Relaxed structures: Mg3CdF8

Biaxial strain was applied to Mg3CdF8 in the (100) plane. Positive strain is tensile. Indices refer to the conventional cell of the ordered crystal (Cmmm). On the tetragonal axes of the simpler crystal in which Mg and Cd aren't told apart, (100) is of the type {110}. The atoms and the rest of the lattice relaxed, so that the only stress is the imposed one.

Mg3CdF8 (Cmmm), relaxed in PBEsol (VASP):
{"group": "Cmmm", "cell": {"a": 6.685, "b": 6.769, "c": 6.35}, "sites": [["Cd", "2d", 0, 0, 0.5], ["F", "4i", 0, 0.3022, 0], ["F", "4j", 0, 0.3229, 0.5], ["F", "8o", 0.2054, 0, 0.2252], ["Mg", "2a", 0, 0, 0], ["Mg", "4l", 0, 0.5, 0.2405]]}

Mg3CdF8 (Cmmm), relaxed in LDA (CP2K):
{"group": "Cmmm", "cell": {"a": 6.612, "b": 6.686, "c": 6.376}, "sites": [["Cd", "2d", 0, 0, 0.5], ["F", "4i", 0, 0.3026, 0], ["F", "4j", 0, 0.3232, 0.5], ["F", "8o", 0.2045, 0, 0.2258], ["Mg", "2a", 0, 0, 0], ["Mg", "4l", 0, 0.5, 0.2406]]}

Mg3CdF8 (Cmmm), -1.5% biaxial strain in the (100) plane, relaxed in PBEsol (VASP):
{"group": "Cmmm", "cell": {"a": 6.668, "b": 6.738, "c": 6.254}, "sites": [["Cd", "2d", 0, 0, 0.5], ["F", "4g", 0.1989, 0.5, 0], ["F", "4h", 0.1771, 0.5, 0.5], ["F", "8n", 0, 0.207, 0.2249], ["Mg", "2a", 0, 0, 0], ["Mg", "4l", 0, 0.5, 0.2404]]}

Mg3CdF8 (Cmmm), -1.5% biaxial strain in the (100) plane, relaxed in LDA (CP2K):
{"group": "Cmmm", "cell": {"a": 6.586, "b": 6.663, "c": 6.28}, "sites": [["Cd", "2d", 0, 0, 0.5], ["F", "4g", 0.1984, 0.5, 0], ["F", "4h", 0.1767, 0.5, 0.5], ["F", "8n", 0, 0.2061, 0.2253], ["Mg", "2a", 0, 0, 0], ["Mg", "4l", 0, 0.5, 0.2404]]}

Mg3CdF8 (Cmmm), +1.5% biaxial strain in the (100) plane, relaxed in PBEsol (VASP):
{"group": "Cmmm", "cell": {"a": 6.634, "b": 6.871, "c": 6.445}, "sites": [["Cd", "2d", 0, 0, 0.5], ["F", "4i", 0, 0.3035, 0], ["F", "4j", 0, 0.323, 0.5], ["F", "8o", 0.2039, 0, 0.2255], ["Mg", "2a", 0, 0, 0], ["Mg", "4l", 0, 0.5, 0.2405]]}

Mg3CdF8 (Cmmm), +1.5% biaxial strain in the (100) plane, relaxed in LDA (CP2K):
{"group": "Cmmm", "cell": {"a": 6.564, "b": 6.787, "c": 6.471}, "sites": [["Cd", "2d", 0, 0, 0.5], ["F", "4i", 0, 0.3037, 0], ["F", "4j", 0, 0.3232, 0.5], ["F", "8o", 0.2029, 0, 0.2262], ["Mg", "2a", 0, 0, 0], ["Mg", "4l", 0, 0.5, 0.2407]]}

Mg3CdF8 (Cmmm), +3% biaxial strain in the (100) plane, relaxed in PBEsol (VASP):
{"group": "Cmmm", "cell": {"a": 6.584, "b": 6.972, "c": 6.54}, "sites": [["Cd", "2d", 0, 0, 0.5], ["F", "4i", 0, 0.3049, 0], ["F", "4j", 0, 0.3232, 0.5], ["F", "8o", 0.2024, 0, 0.2259], ["Mg", "2a", 0, 0, 0], ["Mg", "4l", 0, 0.5, 0.2404]]}

Mg3CdF8 (Cmmm), +3% biaxial strain in the (100) plane, relaxed in LDA (CP2K):
{"group": "Cmmm", "cell": {"a": 6.517, "b": 6.887, "c": 6.567}, "sites": [["Cd", "2d", 0, 0, 0.5], ["F", "4i", 0, 0.3049, 0], ["F", "4j", 0, 0.3233, 0.5], ["F", "8o", 0.2013, 0, 0.2267], ["Mg", "2a", 0, 0, 0], ["Mg", "4l", 0, 0.5, 0.2407]]}

Mg3CdF8 (Cmmm), +3% biaxial strain in the (100) plane, other dimensions held, relaxed in PBEsol (VASP):
{"group": "Cmmm", "cell": {"a": 6.685, "b": 6.972, "c": 6.54}, "sites": [["Cd", "2d", 0, 0, 0.5], ["F", "4i", 0, 0.3053, 0], ["F", "4j", 0, 0.3231, 0.5], ["F", "8o", 0.2027, 0, 0.2261], ["Mg", "2a", 0, 0, 0], ["Mg", "4l", 0, 0.5, 0.2405]]}

Mg3CdF8 (Cmmm), +3% biaxial strain in the (100) plane, other dimensions held, relaxed in LDA (CP2K):
{"group": "Cmmm", "cell": {"a": 6.612, "b": 6.887, "c": 6.567}, "sites": [["Cd", "2d", 0, 0, 0.5], ["F", "4i", 0, 0.305, 0], ["F", "4j", 0, 0.3231, 0.5], ["F", "8o", 0.2017, 0, 0.2269], ["Mg", "2a", 0, 0, 0], ["Mg", "4l", 0, 0.5, 0.2407]]}
